Computed properties of LiAg3TiS4 (P-43m)

LiAg3TiS4 was built from LiAg3ZrSe4 (P-43m) by replacing Zr by Ti, then replacing Se by S.

How was it computed?
Structure relaxed by r2SCAN in our DFT code. Also run on that structure: the hybrid HSE06 (our DFT code). Relaxed separately: PBEsol (VASP).

Computing times, on virtual CPUs of a shared AMD EPYC server
Method | k-points | One run
r2SCAN (our DFT code) | 5×5×5 | 28 s on 1 CPU
PBEsol (VASP) | 5×5×5 | not given
MS-B86bl (VASP) | 5×5×5 | not given
DD-RSH-CAM (VASP) | 3×3×3 | not given
HSE06 (our DFT code) | 3×3×3 | 43 s on 1 CPU
PBEsol+DMFT (w2dynamics) | 6×6×6 | not given
One run is the wall time to compute the 9-atom cell from scratch, at fixed geometry with those k-points, plus any analysis of its bands, orbitals and charges, which differs between methods. One run of DD-RSH-CAM (VASP) leaves out the run for its permittivity. DMFT's k-points and times are for primitive cells, which can have fewer atoms, and one run covers its bands and all the iterations of its loop.

A machine-learned potential finds that this structure, once disturbed, distorts and gains at least 6 meV per atom. The formation energy's elemental references include the S8 molecule. A static permittivity above about 25 can be sensitive to the pseudopotential for Ti. Programs then differ by 10 to 40%, and two that agree can share an error.

Where are the atoms?
The crystal is cubic (P-43m). Its primitive cell in POSCAR format:
LiAg3TiS4
1.0
5.9313 0 0
0 5.9313 0
0 0 5.9313
Li S Ti Ag
1 4 1 3
Direct
0 0 0
0.2721 0.2721 0.2721
0.2721 0.7279 0.7279
0.7279 0.7279 0.2721
0.7279 0.2721 0.7279
0.5 0.5 0.5
0 0.5 0.5
0.5 0 0.5
0.5 0.5 0

What does the calculation predict?
Property | r2SCAN | HSE06 | PBEsol
Band gap (eV) | 1.71 | 2.47 | 1.50
Formation energy (eV/atom) | −0.810 | n/a | −0.701
Volume per atom (Å³) | 23.19 | n/a | 22.03
Mean static permittivity | 25.3 | n/a | 14.8

In r2SCAN the gap is indirect; the valence edge is mainly S p and Ag d; the conduction edge is mainly Ti d. The hybrid DD-RSH-CAM in the program VASP disagrees on the band gap, giving 3.22 eV. Dynamical mean-field theory (PBEsol+DMFT in w2dynamics; U = 3.7 eV and J = 0.57 eV on Ti d; a static U of 3 eV on S p) describes the paramagnet at 600 K. Such results depend on U and J, and a gap is typically 0.6 eV off. The paramagnet is an insulator, whose states are 6% Ti d just below the gap and 68% just above. It has a gap of about 1.5 eV and no large unscreened d moment.

What is known of its stability?
At 0 K, r2SCAN finds no imaginary vibration at the zone centre, though the machine-learned potential SevenNet-0+D3(BJ) finds it unstable against strain.